Relaxed structures: NaCdSb

One point defect at a time was put into NaCdSb: Cd vacancy; Cd-on-Sb antisite. The perfect cell has 24 atoms. Its lattice was held, and the atoms relaxed.

NaCdSb (P4/nmm), relaxed in AM05 (VASP):
{"group": "P4/nmm", "origin": 2, "cell": {"a": 4.615, "c": 7.645}, "sites": [["Cd", "2a", 0.25, 0.75, 0], ["Na", "2c", 0.25, 0.25, 0.3419], ["Sb", "2c", 0.25, 0.25, 0.7616]]}

NaCdSb (P4/nmm), relaxed in SCAN+rVV10 (VASP):
{"group": "P4/nmm", "origin": 2, "cell": {"a": 4.591, "c": 7.622}, "sites": [["Cd", "2a", 0.25, 0.75, 0], ["Na", "2c", 0.25, 0.25, 0.3442], ["Sb", "2c", 0.25, 0.25, 0.7607]]}

NaCdSb (P4/nmm), relaxed in PBEsol+D3(BJ) (SIESTA):
{"group": "P4/nmm", "origin": 2, "cell": {"a": 4.505, "c": 7.403}, "sites": [["Cd", "2a", 0.25, 0.75, 0], ["Na", "2c", 0.25, 0.25, 0.3346], ["Sb", "2c", 0.25, 0.25, 0.7493]]}

A neutral Cd vacancy in NaCdSb (P4/nmm), 24-atom cell, relaxed in r2SCAN (our DFT code):
{"group": "I-4m2", "cell": {"a": 9.286, "c": 15.358}, "sites": [["Cd", "2b", 0, 0, 0.5], ["Cd", "4f", 0, 0.5, 0.0041], ["Cd", "8g", 0.237, 0.237, 0], ["Na", "8i", 0, 0.2435, 0.8279], ["Na", "8i", 0, 0.2598, 0.3266], ["Sb", "8i", 0, 0.246, 0.1196], ["Sb", "8i", 0, 0.2516, 0.6158]]}

A neutral Cd vacancy in NaCdSb (P4/nmm), 24-atom cell, relaxed in PBEsol (our DFT code):
{"group": "I-4m2", "cell": {"a": 9.198, "c": 15.225}, "sites": [["Cd", "2a", 0, 0, 0], ["Cd", "4f", 0, 0.5, 0.504], ["Cd", "8g", 0.2389, 0.2389, 0.5], ["Na", "8i", 0, 0.2441, 0.3293], ["Na", "8i", 0, 0.2607, 0.8268], ["Sb", "8i", 0, 0.2444, 0.6191], ["Sb", "8i", 0, 0.2513, 0.1165]]}

A neutral Cd vacancy in NaCdSb (P4/nmm), 24-atom cell, relaxed in SCAN+rVV10 (VASP):
{"group": "I-4m2", "cell": {"a": 9.181, "c": 15.244}, "sites": [["Cd", "2a", 0, 0, 0], ["Cd", "4f", 0, 0.5, 0.5047], ["Cd", "8g", 0.2361, 0.2361, 0.5], ["Na", "8i", 0, 0.2451, 0.3287], ["Na", "8i", 0, 0.2602, 0.8277], ["Sb", "8i", 0, 0.2441, 0.6202], ["Sb", "8i", 0, 0.2517, 0.1157]]}

A neutral Cd vacancy in NaCdSb (P4/nmm), 24-atom cell, relaxed in PBEsol+D3(BJ) (SIESTA):
{"group": "I-4m2", "cell": {"a": 9.011, "c": 14.806}, "sites": [["Cd", "2a", 0, 0, 0], ["Cd", "4f", 0, 0.5, 0.5036], ["Cd", "8g", 0.2417, 0.2417, 0.5], ["Na", "8i", 0, 0.2468, 0.3339], ["Na", "8i", 0, 0.2615, 0.8296], ["Sb", "8i", 0, 0.2402, 0.6229], ["Sb", "8i", 0, 0.2502, 0.1234]]}

A neutral Cd-on-Sb antisite in NaCdSb (P4/nmm), 24-atom cell, relaxed in r2SCAN (our DFT code):
{"group": "I4mm", "cell": {"a": 9.286, "c": 15.358}, "sites": [["Cd", "2a", 0, 0, 0.3743], ["Cd", "8d", 0, 0.2415, 0.4962], ["Cd", "8d", 0, 0.2521, 0.0023], ["Na", "2a", 0, 0, 0.1692], ["Na", "2a", 0, 0, 0.6733], ["Na", "4b", 0, 0.5, 0.1733], ["Na", "8c", 0.247, 0.247, 0.8282], ["Sb", "2a", 0, 0, 0.8838], ["Sb", "4b", 0, 0.5, 0.3832], ["Sb", "8c", 0.2493, 0.2493, 0.6199]]}

A neutral Cd-on-Sb antisite in NaCdSb (P4/nmm), 24-atom cell, relaxed in PBEsol (our DFT code):
{"group": "I4mm", "cell": {"a": 9.198, "c": 15.225}, "sites": [["Cd", "2a", 0, 0, 0.3744], ["Cd", "8d", 0, 0.2417, 0.4967], ["Cd", "8d", 0, 0.2517, 0.0018], ["Na", "2a", 0, 0, 0.1693], ["Na", "2a", 0, 0, 0.6723], ["Na", "4b", 0, 0.5, 0.1721], ["Na", "8c", 0.2485, 0.2485, 0.8292], ["Sb", "2a", 0, 0, 0.8828], ["Sb", "4b", 0, 0.5, 0.3829], ["Sb", "8c", 0.2494, 0.2494, 0.6201]]}

A neutral Cd-on-Sb antisite in NaCdSb (P4/nmm), 24-atom cell, relaxed in AM05 (VASP):
{"group": "I4mm", "cell": {"a": 9.23, "c": 15.291}, "sites": [["Cd", "2a", 0, 0, 0.3747], ["Cd", "8d", 0, 0.2425, 0.497], ["Cd", "8d", 0, 0.2514, 0.0016], ["Na", "2a", 0, 0, 0.1689], ["Na", "2a", 0, 0, 0.6716], ["Na", "4b", 0, 0.5, 0.1717], ["Na", "8c", 0.249, 0.249, 0.8296], ["Sb", "2a", 0, 0, 0.8829], ["Sb", "4b", 0, 0.5, 0.3831], ["Sb", "8c", 0.2496, 0.2496, 0.6198]]}

A neutral Cd-on-Sb antisite in NaCdSb (P4/nmm), 24-atom cell, relaxed in SCAN+rVV10 (VASP):
{"group": "I4mm", "cell": {"a": 9.181, "c": 15.244}, "sites": [["Cd", "2a", 0, 0, 0.3725], ["Cd", "8d", 0, 0.2414, 0.4964], ["Cd", "8d", 0, 0.2506, 0.0026], ["Na", "2a", 0, 0, 0.1695], ["Na", "2a", 0, 0, 0.672], ["Na", "4b", 0, 0.5, 0.1721], ["Na", "8c", 0.2497, 0.2497, 0.8287], ["Sb", "2a", 0, 0, 0.8826], ["Sb", "4b", 0, 0.5, 0.3836], ["Sb", "8c", 0.249, 0.249, 0.6203]]}

A neutral Cd-on-Sb antisite in NaCdSb (P4/nmm), 24-atom cell, relaxed in PBEsol+D3(BJ) (SIESTA):
{"group": "I4mm", "cell": {"a": 9.011, "c": 14.806}, "sites": [["Cd", "2a", 0, 0, 0.3672], ["Cd", "8d", 0, 0.2401, 0.4968], ["Cd", "8d", 0, 0.2516, 0.0015], ["Na", "2a", 0, 0, 0.166], ["Na", "2a", 0, 0, 0.6694], ["Na", "4b", 0, 0.5, 0.1679], ["Na", "8c", 0.25, 0.25, 0.3332], ["Sb", "2a", 0, 0, 0.8769], ["Sb", "4b", 0, 0.5, 0.3771], ["Sb", "8c", 0.2499, 0.2499, 0.6261]]}
